Relaxed structures: MgSnO3

In MgSnO3, every Sn atom was replaced by Si, Ti or Hf. Each began in the structure of MgSnO3, and the atoms and the lattice relaxed within its symmetry.

MgSnO3 (R3c), relaxed in r2SCAN (VASP):
{"group": "R3c", "cell": {"a": 5.238, "c": 14.047}, "sites": [["Mg", "6a", 0, 0, 0.4999], ["O", "18b", 0.0038, 0.3025, 0.393], ["Sn", "6a", 0, 0, 0.2911]]}

MgSnO3 (R3c), relaxed in LDA (Quantum ESPRESSO):
{"group": "R3c", "cell": {"a": 5.204, "c": 13.905}, "sites": [["Mg", "6a", 0, 0, 0.4999], ["O", "18b", 0.0019, 0.3007, 0.3933], ["Sn", "6a", 0, 0, 0.2903]]}

MgSnO3 (R3c), relaxed in rSCAN (VASP):
{"group": "R3c", "cell": {"a": 5.225, "c": 14.008}, "sites": [["Mg", "6a", 0, 0, 0.5], ["O", "18b", 0.0041, 0.3026, 0.393], ["Sn", "6a", 0, 0, 0.2912]]}

MgTiO3 (R3c), relaxed in rSCAN (VASP):
{"group": "R3c", "cell": {"a": 5.06, "c": 13.712}, "sites": [["Mg", "6a", 0, 0, 0.4993], ["O", "18b", 0.042, 0.3478, 0.2727], ["Ti", "6a", 0, 0, 0.2125]]}

MgHfO3 (R3c), relaxed in r2SCAN (VASP):
{"group": "R3c", "cell": {"a": 5.245, "c": 14.161}, "sites": [["Hf", "6a", 0, 0, 0.2903], ["Mg", "6a", 0, 0, 0.0006], ["O", "18b", 0.0071, 0.3054, 0.3931]]}

MgTiO3 (R3c), held on the lattice of MgSnO3, relaxed in r2SCAN (VASP):
{"group": "R3c", "cell": {"a": 5.238, "c": 14.047}, "sites": [["Mg", "6a", 0, 0, 0.4996], ["O", "18b", 0.0452, 0.3428, 0.2718], ["Ti", "6a", 0, 0, 0.2149]]}

MgTiO3 (R3c), held on the lattice of MgSnO3, relaxed in PBEsol (VASP):
{"group": "R3c", "cell": {"a": 5.255, "c": 14.045}, "sites": [["Mg", "6a", 0, 0, 0.4991], ["O", "18b", 0.0473, 0.3416, 0.2718], ["Ti", "6a", 0, 0, 0.2153]]}

MgTiO3 (R3c), held on the lattice of MgSnO3, relaxed in LDA (Quantum ESPRESSO):
{"group": "R3c", "cell": {"a": 5.204, "c": 13.905}, "sites": [["Mg", "6a", 0, 0, 0.499], ["O", "18b", 0.048, 0.3428, 0.2722], ["Ti", "6a", 0, 0, 0.2144]]}
